Relaxed structures: Pt3O4

Films of Pt3O4 with (111) faces were cut to different thicknesses. Each has the bulk's composition, and bare surfaces. The in-plane lattice was held at the bulk's, and all atoms relaxed.

Pt3O4 (Pm-3n), relaxed in r2SCAN (our DFT code):
{"group": "Pm-3n", "cell": {"a": 5.594}, "sites": [["O", "8e", 0.25, 0.25, 0.25], ["Pt", "6c", 0, 0.5, 0.25]]}

Pt3O4 (Pm-3n), relaxed in SOGGA (VASP):
{"group": "Pm-3n", "cell": {"a": 5.564}, "sites": [["O", "8e", 0.25, 0.25, 0.25], ["Pt", "6c", 0, 0.5, 0.25]]}

The (111) surface of Pt3O4 (Pm-3n), 4.8 Å film, relaxed in r2SCAN (our DFT code):
21
Lattice="7.9118 0 0 -3.9559 6.8518 0 0 0 16.2214" pbc="T T F"
O 0 0 6.381
O -1.869 3.545 6.5
O 1.821 3.461 6.5
O 0.048 6.698 6.5
Pt 0.902 1.792 6.587
Pt -2.855 5.174 6.587
Pt 1.953 6.737 6.587
O 1.986 1.129 8.111
O 5.941 1.155 8.111
Pt -0.986 2.859 8.111
O 0 4.568 8.111
Pt 1.973 4.568 8.111
O 3.941 4.568 8.111
Pt -0.986 6.276 8.111
Pt 4.858 0.492 9.635
Pt 1.953 2.399 9.635
Pt 5.057 3.961 9.635
O 0.048 2.438 9.721
O -1.869 5.591 9.721
O 1.821 5.675 9.721
O 3.956 2.284 9.84

The (111) surface of Pt3O4 (Pm-3n), 4.8 Å film, relaxed in PBEsol (our DFT code):
21
Lattice="7.8832 0 0 -3.9416 6.827 0 0 0 16.2214" pbc="T T F"
O 0 0 6.335
O 1.792 3.42 6.538
O -1.875 3.565 6.538
O 0.083 6.669 6.538
Pt 0.885 1.763 6.56
Pt -2.857 5.18 6.56
Pt 1.973 6.712 6.56
O 1.99 1.105 8.111
O 5.931 1.17 8.111
Pt -0.984 2.847 8.111
O 0 4.551 8.111
Pt 1.969 4.551 8.111
O 3.904 4.551 8.111
Pt -0.984 6.256 8.111
Pt 4.826 0.513 9.661
O 0.083 2.434 9.683
Pt 1.973 2.391 9.661
Pt 5.026 3.923 9.661
O -1.875 5.538 9.683
O 1.792 5.682 9.683
O 3.942 2.276 9.886

The (111) surface of Pt3O4 (Pm-3n), 4.8 Å film, relaxed in SOGGA (VASP):
21
Lattice="7.8692 0 0 -3.9346 6.8149 0 0 0 16.2214" pbc="T T F"
O 0 0 6.35
O 1.787 3.425 6.528
O -1.862 3.555 6.528
O 0.075 6.65 6.528
Pt 0.873 1.768 6.569
Pt -2.84 5.175 6.569
Pt 1.967 6.687 6.569
O 1.982 1.111 8.111
O 5.917 1.161 8.111
Pt -0.983 2.84 8.111
O 0 4.543 8.111
Pt 1.967 4.543 8.111
O 3.905 4.543 8.111
Pt -0.983 6.246 8.111
Pt 4.807 0.504 9.653
O 0.075 2.437 9.693
Pt 1.967 2.4 9.653
Pt 5.029 3.911 9.653
O -1.862 5.532 9.693
O 1.787 5.661 9.693
O 3.935 2.272 9.872

The (111) surface of Pt3O4 (Pm-3n), 6.4 Å film, relaxed in r2SCAN (our DFT code):
28
Lattice="7.9118 0 0 -3.9559 6.8518 0 0 0 17.8321" pbc="T T F"
O 0 0 6.461
O 1.857 3.443 6.465
O -1.903 3.522 6.465
O 0.046 6.739 6.465
Pt 0.937 1.778 6.62
Pt -2.884 5.151 6.62
Pt 1.947 6.774 6.62
O 2.021 1.159 8.113
O 5.897 1.171 8.113
Pt -1.035 2.891 8.081
Pt 1.97 4.51 8.081
O 3.949 4.522 8.113
Pt -0.935 6.302 8.081
O 0 4.568 8.19
O 3.956 2.284 9.642
O 0.007 2.33 9.719
O -1.941 5.681 9.719
O 1.934 5.693 9.719
Pt 4.891 0.549 9.751
Pt 1.986 2.341 9.751
Pt 4.99 3.961 9.751
Pt 2.008 0.078 11.213
Pt 6.84 1.7 11.213
Pt 3.019 5.073 11.213
O 0 0 11.371
O 3.91 0.113 11.367
O 5.859 3.33 11.367
O 2.099 3.409 11.367

The (111) surface of Pt3O4 (Pm-3n), 6.4 Å film, relaxed in PBEsol (our DFT code):
28
Lattice="7.8832 0 0 -3.9416 6.827 0 0 0 17.8321" pbc="T T F"
O 0 0 6.493
O 1.859 3.405 6.471
O -1.922 3.515 6.471
O 0.063 6.734 6.471
Pt 0.933 1.76 6.635
Pt -2.884 5.139 6.635
Pt 1.951 6.755 6.635
O 2.051 1.166 8.133
O 5.848 1.194 8.133
Pt -1.034 2.881 8.07
Pt 1.963 4.491 8.07
O 3.925 4.468 8.133
O 0 4.551 8.086
Pt -0.929 6.282 8.07
O 3.942 2.276 9.746
O 0.016 2.359 9.699
O -1.907 5.633 9.699
O 1.89 5.662 9.699
Pt 4.871 0.545 9.762
Pt 1.978 2.336 9.762
Pt 4.976 3.946 9.762
Pt 1.991 0.072 11.197
Pt 6.825 1.688 11.197
Pt 3.009 5.067 11.197
O 0 0 11.339
O 3.878 0.093 11.361
O 5.864 3.312 11.361
O 2.083 3.422 11.361

The (111) surface of Pt3O4 (Pm-3n), 6.4 Å film, relaxed in SOGGA (VASP):
28
Lattice="7.8692 0 0 -3.9346 6.8149 0 0 0 17.8321" pbc="T T F"
O 0 0 6.491
O 1.84 3.413 6.469
O -1.899 3.515 6.469
O 0.059 6.702 6.469
Pt 0.916 1.763 6.636
Pt -2.866 5.14 6.636
Pt 1.949 6.727 6.636
O 2.049 1.169 8.127
O 5.832 1.19 8.127
Pt -1.032 2.874 8.077
O 0 4.543 8.12
Pt 1.961 4.484 8.077
O 3.923 4.456 8.127
Pt -0.93 6.271 8.077
O 3.935 2.272 9.712
O 0.012 2.359 9.705
O -1.897 5.625 9.705
O 1.886 5.645 9.705
Pt 4.864 0.544 9.755
Pt 1.973 2.33 9.755
Pt 4.966 3.941 9.755
Pt 1.985 0.088 11.196
Pt 6.8 1.675 11.196
Pt 3.018 5.052 11.196
O 0 0 11.341
O 3.876 0.113 11.363
O 5.834 3.3 11.363
O 2.094 3.402 11.363

The (111) surface of Pt3O4 (Pm-3n), 8.1 Å film, relaxed in r2SCAN (our DFT code):
35
Lattice="7.9118 0 0 -3.9559 6.8518 0 0 0 19.4428" pbc="T T F"
O 0 0 6.502
O 1.745 3.479 6.477
O -1.815 3.601 6.477
O 0.07 6.623 6.477
Pt 0.925 1.772 6.615
Pt -2.884 5.165 6.615
Pt 1.959 6.767 6.615
O 2.129 1.217 8.057
O 5.793 1.235 8.057
Pt -1.028 2.899 8.1
O 3.945 4.399 8.057
Pt 1.959 4.512 8.1
Pt -0.932 6.293 8.1
O 0 4.568 8.342
Pt 4.95 0.561 9.721
O -0.037 2.284 9.721
Pt 1.967 2.284 9.721
O 3.956 2.284 9.721
Pt 4.95 4.006 9.721
O -1.96 5.742 9.721
O 1.996 5.678 9.721
O 0 0 11.1
Pt 1.959 0.056 11.343
Pt 6.884 1.669 11.343
Pt 3.024 5.127 11.343
O 3.945 0.169 11.386
O 5.793 3.332 11.386
O 2.129 3.351 11.386
Pt 0.925 2.796 12.828
Pt -1.997 4.652 12.828
Pt 1.072 6.255 12.828
O 0 4.568 12.941
O 6.097 0.967 12.966
O 1.745 1.089 12.966
O 4.026 4.796 12.966

The (111) surface of Pt3O4 (Pm-3n), 8.1 Å film, relaxed in PBEsol (our DFT code):
35
Lattice="7.8832 0 0 -3.9416 6.827 0 0 0 19.4428" pbc="T T F"
O 0 0 6.519
O 1.731 3.458 6.484
O -1.812 3.599 6.484
O 0.081 6.597 6.484
Pt 0.906 1.764 6.631
Pt -2.868 5.16 6.631
Pt 1.961 6.73 6.631
O 2.141 1.214 8.066
O 5.761 1.247 8.066
Pt -1.024 2.891 8.102
O 3.923 4.366 8.066
Pt 1.951 4.495 8.102
Pt -0.926 6.269 8.102
O 0 4.551 8.353
Pt 4.933 0.559 9.721
O -0.038 2.276 9.721
Pt 1.959 2.276 9.721
O 3.942 2.276 9.721
Pt 4.933 3.993 9.721
O -1.952 5.723 9.721
O 1.99 5.656 9.721
O 0 0 11.089
Pt 1.951 0.057 11.341
Pt 6.859 1.661 11.341
Pt 3.016 5.109 11.341
O 3.923 0.186 11.377
O 2.141 3.337 11.377
O 5.761 3.304 11.377
Pt 0.906 2.788 12.811
Pt -1.98 4.648 12.811
Pt 1.074 6.218 12.811
O 0 4.551 12.923
O 6.071 0.952 12.959
O 1.731 1.093 12.959
O 4.023 4.781 12.959

The (111) surface of Pt3O4 (Pm-3n), 8.1 Å film, relaxed in SOGGA (VASP):
35
Lattice="7.8692 0 0 -3.9346 6.8149 0 0 0 19.4428" pbc="T T F"
O 0 0 6.532
O 1.711 3.463 6.484
O -1.791 3.601 6.484
O 0.08 6.565 6.484
Pt 0.891 1.765 6.637
Pt -2.851 5.16 6.637
Pt 1.96 6.704 6.637
O 2.147 1.221 8.061
O 5.739 1.248 8.061
Pt -1.023 2.884 8.106
O 3.919 4.346 8.061
Pt 1.948 4.487 8.106
Pt -0.925 6.259 8.106
O 0 4.543 8.374
Pt 4.924 0.558 9.721
O -0.039 2.272 9.721
Pt 1.956 2.272 9.721
O 3.935 2.272 9.721
Pt 4.924 3.986 9.721
O 1.987 5.645 9.721
O -1.948 5.713 9.721
O 0 0 11.069
Pt 1.948 0.056 11.337
Pt 6.846 1.659 11.337
Pt 3.009 5.099 11.337
O 3.919 0.198 11.382
O 2.147 3.322 11.382
O 5.739 3.295 11.382
Pt 0.891 2.778 12.805
Pt -1.975 4.654 12.805
Pt 1.083 6.198 12.805
O 0 4.543 12.911
O 6.078 0.942 12.959
O 1.711 1.08 12.959
O 4.014 4.793 12.959
